Relaxed structures: MgHg2SSe2

In MgHg2SSe2, one Hg atom in 12 was replaced by In or Bi. All runs used one cell of 36 atoms, in which the atoms and the lattice relaxed.

MgHg2SSe2 (Cmc21), relaxed in r2SCAN+D3(BJ):
{"group": "Cmc2_1", "cell": {"a": 12.685, "b": 7.303, "c": 6.909}, "sites": [["Hg", "8b", 0.1616, 0.3228, 0.5215], ["Mg", "4a", 0, 0.1533, 0.0012], ["S", "4a", 0, 0.1491, 0.6488], ["Se", "8b", 0.1591, 0.329, 0.1351]]}

In substituting for Hg in MgHg2SSe2 (Cmc21), 1 in 12, relaxed in r2SCAN:
36
Lattice="0.0012 -7.3839 -6.9347 -6.4077 3.6952 -6.937 6.4091 3.6946 -6.9386" pbc="T T T"
S 0.011 1.092 -19.771
Mg -0.009 1.132 -17.32
S 0.017 -1.08 -16.278
Mg 0.002 6.262 -13.877
Mg 0.01 -1.12 -13.832
Hg -4.338 -1.29 -13.655
Hg 4.391 -1.27 -13.696
Hg -2.059 2.396 -13.667
Hg 2.07 2.417 -13.723
Se -2.033 -2.43 -12.969
Se 2.06 -2.431 -12.888
S 0.015 1.107 -12.843
Mg 0.011 1.135 -10.396
Hg -2.151 -2.455 -10.291
In 2.084 -2.416 -10.255
Hg -4.348 1.316 -10.264
Hg 4.319 1.386 -10.279
Hg -1.988 4.973 -10.265
Hg 2.066 5.004 -10.253
Se 2.065 -4.925 -9.484
Se 4.314 -1.262 -9.492
Se -4.381 -1.248 -9.481
Se -2.041 2.414 -9.484
Se 2.025 2.444 -9.454
Se -2.041 -4.977 -9.449
S 0.06 -1.15 -9.418
Mg 0.003 -1.129 -6.936
Hg 2.054 2.334 -6.769
Hg -2.099 2.379 -6.79
Se -2.043 -2.406 -6.025
Se 2.036 -2.414 -6.024
Se -4.384 1.275 -6.001
Se 4.373 1.275 -6.016
S -0.029 1.091 -5.914
Mg -0.003 1.144 -3.468
S 0.007 -1.082 -2.448

In substituting for Hg in MgHg2SSe2 (Cmc21), 1 in 12, relaxed in PBEsol (doubtful: it relaxed to a cell whose proportions differ from the given one's by over 8%):
36
Lattice="0.003 -7.3417 -6.895 -6.3622 3.6734 -6.895 6.3629 3.6704 -6.8973" pbc="T T T"
Mg 0.007 1.127 -17.228
S 0.016 -1.095 -16.21
Mg 0.005 -1.12 -13.766
Mg 0.001 6.215 -13.798
Hg -4.301 -1.294 -13.581
Hg 4.347 -1.277 -13.616
Hg -2.052 2.374 -13.592
Hg 2.058 2.397 -13.639
Se -2.025 -2.429 -12.876
Se 2.054 -2.435 -12.829
S 0.014 1.112 -12.789
Mg 0.004 1.144 -10.343
Hg -2.1 -2.416 -10.217
In 2.075 -2.402 -10.196
Hg -4.314 1.308 -10.201
Hg 4.285 1.358 -10.214
Hg -1.997 4.956 -10.204
Hg 2.06 4.976 -10.179
Se -2.033 -4.928 -9.386
Se 2.058 -4.906 -9.41
Se -4.325 -1.233 -9.414
Se 4.297 -1.24 -9.42
S 0.046 -1.141 -9.368
Se -2.041 2.419 -9.416
Se 2.024 2.437 -9.391
Mg -0.001 -1.126 -6.889
Hg 2.043 2.322 -6.727
Hg -2.088 2.366 -6.746
Se -2.04 -2.41 -5.977
Se 2.031 -2.418 -5.977
Se 4.33 1.25 -5.972
S 0.008 -6.247 -5.883
S -0.028 1.103 -5.896
Se -4.343 1.254 -5.949
Mg -0.012 1.133 -3.452
S 0.001 -1.098 -2.45

In substituting for Hg in MgHg2SSe2 (Cmc21), 1 in 12, relaxed in r2SCAN+D3(BJ):
36
Lattice="0.0024 -7.3427 -6.8981 -6.3707 3.6752 -6.9 6.3721 3.6733 -6.9024" pbc="T T T"
S 0.013 1.081 -19.664
Mg -0.007 1.129 -17.229
S 0.019 -1.068 -16.188
Mg 0.014 -1.117 -13.757
Mg 0.001 6.225 -13.805
Hg 2.057 2.398 -13.656
Hg -4.31 -1.288 -13.578
Hg 4.368 -1.269 -13.625
Hg -2.043 2.382 -13.597
Se -2.014 -2.42 -12.9
Se 2.05 -2.421 -12.819
S 0.016 1.097 -12.773
Mg 0.011 1.131 -10.342
Hg -2.13 -2.435 -10.232
In 2.077 -2.404 -10.196
Hg -4.325 1.315 -10.216
Hg 4.293 1.385 -10.227
Hg -1.974 4.948 -10.209
Hg 2.052 4.98 -10.201
Se -2.026 -4.948 -9.399
Se 2.054 -4.903 -9.43
Se -4.354 -1.237 -9.436
Se 4.296 -1.249 -9.441
S 0.058 -1.141 -9.368
Se -2.028 2.401 -9.435
Se 2.009 2.433 -9.403
Mg -0.001 -1.123 -6.902
Hg -2.091 2.361 -6.755
Hg 2.038 2.32 -6.732
Se -2.03 -2.394 -5.994
Se 2.022 -2.401 -5.998
Se -4.364 1.265 -5.97
Se 4.349 1.267 -5.983
S -0.032 1.081 -5.881
Mg -0.003 1.14 -3.45
S 0.007 -1.073 -2.433

Bi substituting for Hg in MgHg2SSe2 (Cmc21), 1 in 12, relaxed in r2SCAN:
36
Lattice="0.0532 -7.4347 -6.9403 -6.429 3.7166 -6.8909 6.4581 3.6719 -6.9411" pbc="T T T"
Mg 0.137 1.06 -17.304
S 0.169 -1.142 -16.224
Mg 0.048 6.234 -13.863
Mg 0.108 -1.18 -13.758
Hg 2.128 2.385 -13.765
Hg -4.274 -1.441 -13.687
Hg 4.427 -1.37 -13.651
Hg -1.924 2.435 -13.666
Se -1.959 -2.494 -12.924
S -6.367 -2.648 -12.814
S 0.073 1.08 -12.809
Se 2.148 -2.491 -12.734
Hg -4.382 1.319 -10.505
Mg -0.031 1.197 -10.366
Hg -2.164 -2.485 -10.256
Hg 4.332 1.41 -10.255
Hg -1.798 4.938 -10.276
Hg 2.17 4.975 -10.251
Bi 2.077 -2.436 -9.827
Se 2.223 -5.231 -9.507
Se -4.353 -1.212 -9.497
Se 4.601 -1.231 -9.496
Se -2.108 2.434 -9.504
Se -1.968 -5.003 -9.406
Se 2.044 2.424 -9.407
S -0.232 -0.98 -9.289
Mg -0.081 -1.101 -6.861
Hg -2.105 2.381 -6.83
Hg 2.037 2.398 -6.707
Se 2.082 -2.461 -6.323
Se -2.08 -2.459 -5.975
Se -4.377 1.262 -5.979
Se 4.4 1.275 -6.047
S -0.04 1.122 -5.867
Mg -0.011 1.106 -3.427
S 0.023 -1.143 -2.482

Bi substituting for Hg in MgHg2SSe2 (Cmc21), 1 in 12, relaxed in PBEsol (doubtful: it relaxed to a cell whose proportions differ from the given one's by over 8%):
36
Lattice="0.0478 -7.3891 -6.8946 -6.3808 3.6921 -6.8484 6.4112 3.6544 -6.896" pbc="T T T"
Mg 0.14 1.049 -17.205
S 0.157 -1.155 -16.135
Mg 0.053 6.194 -13.794
Mg 0.11 -1.18 -13.67
Hg 2.109 2.373 -13.686
Hg -4.248 -1.439 -13.595
Hg 4.374 -1.363 -13.554
Hg -1.917 2.416 -13.585
Se -1.958 -2.49 -12.831
S 0.077 1.091 -12.749
Se 2.139 -2.483 -12.623
Hg -4.34 1.308 -10.433
Mg -0.018 1.209 -10.309
Hg -2.127 -2.464 -10.185
Hg 4.294 1.393 -10.194
Hg -1.812 4.92 -10.211
Hg 2.146 4.951 -10.19
Bi 2.059 -2.421 -9.722
Se 2.202 -5.212 -9.428
Se -4.311 -1.196 -9.441
Se 4.574 -1.2 -9.424
Se -2.103 2.426 -9.441
Se -1.982 -4.96 -9.331
Se 2.048 2.431 -9.33
S -0.236 -0.969 -9.234
Mg -0.08 -1.091 -6.806
Hg -2.091 2.368 -6.79
Hg 2.037 2.395 -6.653
Se 2.079 -2.459 -6.277
Se 4.364 1.26 -6.003
S 0.049 -6.315 -5.907
Se -2.081 -2.453 -5.937
Se -4.332 1.242 -5.94
S -0.037 1.146 -5.849
Mg -0.031 1.106 -3.412
S 0.027 -1.154 -2.499

Bi substituting for Hg in MgHg2SSe2 (Cmc21), 1 in 12, relaxed in r2SCAN+D3(BJ):
36
Lattice="0.0561 -7.3914 -6.9043 -6.3873 3.6948 -6.8519 6.4173 3.6472 -6.9045" pbc="T T T"
Mg 0.145 1.052 -17.211
S 0.19 -1.132 -16.128
Mg 0.048 6.19 -13.79
Mg 0.118 -1.181 -13.677
Hg 2.125 2.359 -13.705
Hg -4.243 -1.456 -13.628
Hg 4.387 -1.38 -13.561
Hg -1.891 2.427 -13.599
Se -1.937 -2.488 -12.858
S -6.323 -2.64 -12.743
S 0.081 1.069 -12.739
Se 2.13 -2.478 -12.634
Hg -4.363 1.322 -10.49
Mg -0.034 1.193 -10.312
Hg -2.151 -2.476 -10.205
Hg 4.292 1.411 -10.193
Hg -1.758 4.915 -10.224
Hg 2.174 4.943 -10.198
Bi 2.061 -2.421 -9.719
Se 2.225 -5.213 -9.471
Se -4.322 -1.19 -9.456
Se 4.582 -1.219 -9.455
Se -2.103 2.423 -9.465
Se -1.941 -4.973 -9.34
Se 2.02 2.412 -9.341
S -0.248 -0.966 -9.235
Mg -0.085 -1.096 -6.822
Hg -2.096 2.359 -6.81
Hg 2.011 2.399 -6.653
Se 2.073 -2.453 -6.334
Se 4.366 1.272 -6.018
Se -2.063 -2.452 -5.936
Se -4.353 1.248 -5.946
S -0.048 1.112 -5.83
Mg -0.01 1.1 -3.404
S 0.025 -1.139 -2.469
